Relaxed structures: Bi4Si6O17Br

A second Br atom was put on O sites at different distances from the first, in Br-doped Bi2Si3O9. All runs used one cell of 28 atoms, in which the atoms and the lattice relaxed.

Bi4Si6O17Br (Pm), relaxed in r2SCAN:
{"group": "Pm", "cell": {"a": 7.057, "b": 9.633, "c": 7.068, "beta": 119.09}, "sites": [["Bi", "2c", 0.3424, 0.2451, 0.6615], ["Bi", "2c", 0.6527, 0.2793, 0.3121], ["Br", "1a", 0.2418, 0, 0.9337], ["O", "1a", 0.0397, 0, 0.2342], ["O", "1a", 0.7544, 0, 0.812], ["O", "1b", 0.2436, 0.5, 0.192], ["O", "1b", 0.8204, 0.5, 0.0522], ["O", "1b", 0.963, 0.5, 0.7721], ["O", "2c", 0.0786, 0.3609, 0.4085], ["O", "2c", 0.3428, 0.3618, 0.933], ["O", "2c", 0.4138, 0.1427, 0.3739], ["O", "2c", 0.6024, 0.3629, 0.6687], ["O", "2c", 0.6716, 0.1428, 0.0751], ["O", "2c", 0.8818, 0.1409, 0.5571], ["Si", "1a", 0.287, 0, 0.2856], ["Si", "1a", 0.7811, 0, 0.058], ["Si", "1a", 0.8743, 0, 0.6685], ["Si", "1b", 0.0606, 0.5, 0.2722], ["Si", "1b", 0.2212, 0.5, 0.9486], ["Si", "1b", 0.7407, 0.5, 0.7912]]}

Bi4Si6O17Br (Pm), relaxed in PBEsol:
{"group": "Pm", "cell": {"a": 6.975, "b": 9.65, "c": 7.015, "beta": 118.77}, "sites": [["Bi", "2c", 0.3385, 0.2432, 0.6618], ["Bi", "2c", 0.6599, 0.2815, 0.3155], ["Br", "1a", 0.25, 0, 0.9354], ["O", "1a", 0.0399, 0, 0.2353], ["O", "1a", 0.7542, 0, 0.8075], ["O", "1b", 0.2411, 0.5, 0.1992], ["O", "1b", 0.8082, 0.5, 0.0474], ["O", "1b", 0.9659, 0.5, 0.7722], ["O", "2c", 0.0601, 0.3596, 0.4056], ["O", "2c", 0.3493, 0.3605, 0.9435], ["O", "2c", 0.4191, 0.144, 0.3753], ["O", "2c", 0.6005, 0.3621, 0.6601], ["O", "2c", 0.6663, 0.1436, 0.0689], ["O", "2c", 0.8944, 0.1417, 0.5582], ["Si", "1a", 0.2916, 0, 0.2888], ["Si", "1a", 0.779, 0, 0.0546], ["Si", "1a", 0.8828, 0, 0.6686], ["Si", "1b", 0.049, 0.5, 0.2713], ["Si", "1b", 0.2253, 0.5, 0.956], ["Si", "1b", 0.7369, 0.5, 0.7857]]}

Bi4Si6O17Br (Pm), relaxed in r2SCAN+rVV10:
{"group": "Pm", "cell": {"a": 6.99, "b": 9.519, "c": 7.033, "beta": 118.95}, "sites": [["Bi", "2c", 0.34, 0.2403, 0.6614], ["Bi", "2c", 0.6573, 0.2842, 0.3143], ["Br", "1a", 0.2447, 0, 0.9357], ["O", "1a", 0.0408, 0, 0.2354], ["O", "1a", 0.753, 0, 0.8099], ["O", "1b", 0.2428, 0.5, 0.1947], ["O", "1b", 0.8144, 0.5, 0.0505], ["O", "1b", 0.9631, 0.5, 0.7717], ["O", "2c", 0.0698, 0.359, 0.4067], ["O", "2c", 0.3451, 0.3598, 0.9369], ["O", "2c", 0.4182, 0.1448, 0.3725], ["O", "2c", 0.6005, 0.3613, 0.6654], ["O", "2c", 0.6701, 0.1446, 0.0735], ["O", "2c", 0.8875, 0.1426, 0.558], ["Si", "1a", 0.2904, 0, 0.2872], ["Si", "1a", 0.7807, 0, 0.0573], ["Si", "1a", 0.8771, 0, 0.6684], ["Si", "1b", 0.0559, 0.5, 0.2719], ["Si", "1b", 0.2223, 0.5, 0.9508], ["Si", "1b", 0.7377, 0.5, 0.7892]]}

Bi2Si3O8Br (P1), middle pair, relaxed in r2SCAN:
28
Lattice="7.194 0.1023 0.3894 -3.5138 6.269 -0.5089 0.5588 -0.5109 10.1626" pbc="T T T"
Bi 4.321 1.829 0.207
O 2.945 0.655 1.316
O 2.975 3.41 1.443
O 5.773 1.334 1.721
Br -1.629 4.404 2.091
Si 2.263 0.512 2.72
Si 3.249 4.166 2.8
O 0.784 1.12 2.86
O 2.628 5.635 2.971
Si 6.345 0.966 3.151
O 3.117 0.483 4.065
O 3.005 3.35 4.147
O 5.753 1.852 4.373
Bi 0.357 3.939 4.801
Bi 3.947 1.877 5.473
O -1.565 3.992 5.707
O 0.91 5.657 5.966
O 0.991 2.692 6.326
Si -2.321 4.988 6.697
O 3.3 4.802 6.811
O 1.471 0.301 7.021
Si 2.054 5.819 7.101
Si 0.45 1.567 7.349
O 6.126 1.091 7.385
O 1.609 5.619 8.64
Br -1.809 4.594 8.816
O 0.389 2.008 8.882
Bi 1.909 3.383 9.764

Bi2Si3O8Br (P1), middle pair, relaxed in PBEsol:
28
Lattice="7.1221 0.1487 0.3758 -3.438 6.182 -0.4722 0.5269 -0.4512 10.216" pbc="T T T"
Bi 4.19 1.912 0.137
O 2.891 0.646 1.252
O 2.953 3.39 1.491
O 5.677 1.574 1.717
Br -1.576 4.394 2.149
Si 2.247 0.583 2.692
Si 3.235 4.208 2.826
O 0.778 1.232 2.851
O 2.604 5.686 2.911
Si 6.259 1.121 3.122
O 3.124 0.565 4.03
O 2.944 3.454 4.214
O 5.716 1.971 4.408
Bi 0.365 3.859 4.832
Bi 3.89 1.921 5.511
O -1.464 3.815 5.955
O 0.935 5.608 5.984
O 1.124 2.547 6.262
O 3.299 4.704 6.904
Si -2.257 4.844 6.891
O 1.502 0.241 7.18
Si 2.058 5.753 7.151
O 6.08 1.109 7.397
Si 0.482 1.54 7.372
O 1.569 5.562 8.688
O 0.363 2.12 8.863
Br -1.88 4.515 9.056
Bi 1.847 3.439 9.828

Bi2Si3O8Br (P1), middle pair, relaxed in r2SCAN+rVV10:
28
Lattice="7.1378 0.0798 0.411 -3.5063 6.228 -0.5186 0.5922 -0.5125 10.0568" pbc="T T T"
Bi 4.33 1.824 0.202
O 2.962 0.64 1.319
O 2.93 3.377 1.415
O 5.77 1.287 1.709
Br -1.618 4.35 2.038
Si 2.279 0.498 2.72
Si 3.216 4.108 2.785
O 0.805 1.117 2.866
O 2.593 5.574 2.987
Si 6.312 0.94 3.156
O 3.123 0.423 4.069
O 2.958 3.266 4.112
O 5.714 1.842 4.36
Bi 0.359 3.89 4.693
Bi 3.916 1.837 5.49
O -1.544 3.937 5.639
O 0.879 5.612 5.881
O 1.012 2.707 6.268
Si -2.294 4.957 6.604
O 3.275 4.746 6.718
O 1.491 0.31 6.921
Si 2.029 5.757 7.007
O 6.085 1.074 7.298
Si 0.462 1.566 7.262
O 1.602 5.564 8.552
Br -1.799 4.608 8.736
O 0.369 1.972 8.807
Bi 1.914 3.35 9.672

Bi2Si3O8Br (P1), far pair, relaxed in r2SCAN:
28
Lattice="7.0921 0.1445 -0.1542 -3.4224 6.3842 0.2148 -0.2142 0.2209 10.6523" pbc="T T T"
Bi 2.033 3.186 0.116
O 2.284 1.428 1.313
O 5.379 2.245 1.617
O 2.114 4.327 1.992
Br -2.05 5.219 2.704
Si 1.866 1.192 2.81
Si 5.928 1.746 3.007
Si 2.775 5.024 3.224
O 0.474 1.828 3.284
O 2.302 6.524 3.522
O 2.938 1.148 3.975
O 5.404 2.59 4.303
O 2.8 4.166 4.578
Bi 0.011 4.159 5.352
Bi 3.663 2.44 5.522
O 1.035 2.59 6.321
O 0.851 5.73 6.575
O -1.64 4.056 6.706
O 6.099 1.149 6.999
O 1.5 0.213 7.288
Si 0.555 1.533 7.46
Si 2.051 6.065 7.546
O 3.239 4.972 7.647
Si -2.198 5.032 7.893
O 0.625 2.147 8.931
O -1.687 4.68 9.356
Br 1.161 6.289 9.618
Bi -1.134 2.815 10.325

Bi2Si3O8Br (P1), far pair, relaxed in PBEsol:
28
Lattice="7.0588 0.1241 -0.1669 -3.4247 6.3792 0.2226 -0.2323 0.2233 10.6779" pbc="T T T"
Bi 2.027 3.165 0.087
O 2.227 1.365 1.249
O 5.305 2.3 1.599
O 2.128 4.241 2.014
Si 1.851 1.219 2.78
Br -2.033 5.22 2.804
Si 5.872 1.76 2.979
Si 2.748 5.013 3.232
O 0.458 1.867 3.269
O 2.237 6.522 3.458
O 2.952 1.208 3.926
O 5.382 2.595 4.307
O 2.73 4.21 4.635
Bi 0.003 4.123 5.362
Bi 3.625 2.461 5.534
O 1.054 2.561 6.339
O 0.778 5.732 6.601
O -1.677 4.014 6.719
O 6.053 1.134 7.025
O 1.496 0.185 7.321
Si 0.558 1.515 7.494
Si 1.996 6.038 7.573
O 3.173 4.919 7.664
Si -2.222 4.993 7.922
O 0.641 2.144 8.967
O -1.713 4.639 9.394
Br 1.127 6.246 9.66
Bi -1.149 2.783 10.358

Bi2Si3O8Br (P1), far pair, relaxed in r2SCAN+rVV10:
28
Lattice="6.9931 0.1464 -0.1285 -3.3718 6.3447 0.1913 -0.1757 0.2047 10.4915" pbc="T T T"
Bi 2.048 3.176 0.08
O 2.3 1.377 1.21
O 5.242 2.244 1.599
O 2.098 4.189 2.037
Br -1.984 5.168 2.592
Si 1.886 1.192 2.717
Si 5.839 1.73 2.966
O 0.482 1.82 3.164
Si 2.778 4.968 3.209
O 2.275 6.47 3.447
O 2.94 1.157 3.896
O 5.36 2.574 4.278
O 2.825 4.18 4.602
Bi 0.012 4.14 5.221
Bi 3.622 2.404 5.512
O 1.045 2.552 6.15
O 0.811 5.69 6.504
O -1.592 3.974 6.632
O 6.01 1.144 6.925
O 1.502 0.19 7.129
Si 0.574 1.518 7.311
Si 2.01 6.026 7.472
O 3.191 4.927 7.587
Si -2.146 4.991 7.783
O 0.698 2.151 8.766
O -1.635 4.701 9.26
Br 1.133 6.285 9.546
Bi -1.085 2.804 10.164
